Relaxed structures: Ag3AsS4

In Ag3AsS4, one Ag atom in 12 (site 2 of 2) was replaced by Zn or Cd. All runs used one cell of 32 atoms, in which the atoms and the lattice relaxed.

Zn substituting for Ag (site 2 of 2) in Ag3AsS4 (Pmn21), 1 in 12, relaxed in r2SCAN:
32
Lattice="0.0059 6.7882 6.6074 -0.074 -6.8518 6.6732 7.8918 0.0777 -6.6811" pbc="T T T"
As 7.772 1.29 -3.155
Ag 6.064 -1.902 -2.817
S 7.715 1.368 -0.977
S 3.944 0.794 -0.739
S 5.754 -2.28 -0.369
Ag 7.683 6.038 0.111
Ag 5.803 -4.866 0.173
As 3.925 -1.201 0.155
Ag 5.626 2.308 0.343
Ag 2.365 2.334 0.428
S 3.839 -1.033 2.332
S 3.873 4.934 2.598
S 5.839 -4.68 2.7
S 0.078 -0.814 2.726
S 6.287 2.414 2.752
S 1.56 2.502 2.816
Ag 3.923 1.454 3.039
Ag 3.961 -6.305 3.36
Ag 2.067 -2.395 3.519
Ag 5.685 -2.274 3.537
Zn 1.925 4.734 3.731
S 3.882 0.886 5.571
S 0.149 -5.448 5.72
S 2.074 -2.232 6.01
S 5.618 -2.199 6.049
S 2.037 4.584 6.077
As 3.819 -1.044 6.768
Ag 2.015 2.042 6.783
Ag 0.037 -0.992 6.881
S 1.939 2.011 9.305
S -0.021 -0.991 9.491
As 0.087 1.145 10.157

Zn substituting for Ag (site 2 of 2) in Ag3AsS4 (Pmn21), 1 in 12, relaxed in PBEsol:
32
Lattice="0.0141 6.7185 6.5215 -0.0573 -6.7621 6.5665 7.7594 0.063 -6.5701" pbc="T T T"
As 7.653 1.239 -3.089
Ag 5.942 -1.876 -2.765
S 7.564 1.347 -0.89
S 3.892 0.806 -0.743
S 5.731 -2.272 -0.36
Ag 7.58 5.955 0.132
Ag 5.75 -4.804 0.164
As 3.878 -1.202 0.166
Ag 2.361 2.309 0.431
Ag 5.503 2.287 0.384
S 3.804 -1.029 2.36
S 5.73 -4.623 2.642
S 3.821 4.919 2.558
S 0.084 -0.865 2.672
S 6.137 2.441 2.747
S 1.581 2.487 2.767
Ag 3.856 1.42 2.965
Ag 3.877 -6.196 3.314
Ag 2.042 -2.377 3.467
Ag 5.621 -2.279 3.498
Zn 1.88 4.693 3.699
S 3.851 0.943 5.475
S 0.188 -5.384 5.676
S 2.035 -2.218 5.917
S 5.58 -2.18 5.966
S 1.971 4.515 6.019
As 3.777 -0.997 6.684
Ag 1.971 2.012 6.665
Ag 0.072 -0.957 6.778
S 1.944 2.021 9.143
S -0.034 -1.004 9.311
As 0.08 1.139 10.009

Cd substituting for Ag (site 2 of 2) in Ag3AsS4 (Pmn21), 1 in 12, relaxed in r2SCAN:
32
Lattice="-0.0093 6.9715 6.6403 -0.0185 -6.9052 6.571 7.8778 -0.0278 -6.6222" pbc="T T T"
S 7.86 -0.714 -4.022
As 7.857 1.261 -3.05
Ag 6.239 -2.278 -2.937
S 7.844 -5.023 -0.864
S 5.476 -2.571 -0.57
S 4.091 0.806 -0.617
Ag 7.816 -1.558 -0.257
As 3.879 -1.238 0.111
Ag 7.836 6.48 0.056
Ag 6.104 2.417 0.233
Ag 5.706 -5.027 0.482
Ag 2.114 1.865 0.479
S 7.838 -0.91 2.247
S 3.719 -1.384 2.292
S 4.086 5.662 2.406
S 6.112 2.321 2.74
S 6.067 -4.517 2.903
S 1.907 2.228 2.955
Cd 1.852 4.785 3.344
Ag 3.873 -5.862 3.379
Ag 5.917 -1.914 3.492
Ag 4.234 0.799 3.483
Ag 1.586 -2.207 3.755
S -0.009 1.023 5.734
S 5.858 -2.074 6.014
S 3.759 0.832 6.01
S 1.928 4.878 5.966
S 2.32 -2.526 6.129
As 3.951 -1.209 6.754
Ag 1.713 2.49 6.857
S 1.798 2.424 9.358
As 0.039 1.264 10.161

Cd substituting for Ag (site 2 of 2) in Ag3AsS4 (Pmn21), 1 in 12, relaxed in PBEsol:
32
Lattice="0.0028 6.8725 6.5748 -0.0049 -6.8628 6.5645 7.8135 -0.0004 -6.5709" pbc="T T T"
As 7.783 1.234 -3.093
S 7.786 1.26 -0.87
S 3.935 0.857 -0.656
S 5.75 -2.337 -0.519
Ag 7.8 -1.042 0.083
Ag 7.773 5.885 0.124
As 3.928 -1.212 0.166
Ag 5.788 -4.72 0.28
Ag 5.79 2.232 0.286
S 3.847 -1.26 2.395
S 4.008 5.618 2.433
S 7.759 -0.862 2.608
S 0.003 -0.821 2.622
S 5.957 -4.549 2.736
S 1.875 2.26 2.737
S 5.987 2.305 2.742
Ag 3.907 -5.826 3.415
Ag 3.968 1.006 3.42
Ag 5.849 -2.182 3.546
Cd 1.919 4.699 3.501
Ag 1.837 -2.212 3.566
Ag 6.018 4.656 3.615
S 0.016 -5.568 5.699
S 3.89 0.864 5.919
S 2.037 -2.313 6.027
S 5.74 -2.277 6.014
S 2.024 4.591 6.036
As 3.881 -1.218 6.712
Ag 2.056 -4.676 6.834
Ag 1.986 2.197 6.828
S 1.871 2.308 9.293
As 0.025 1.254 10.043
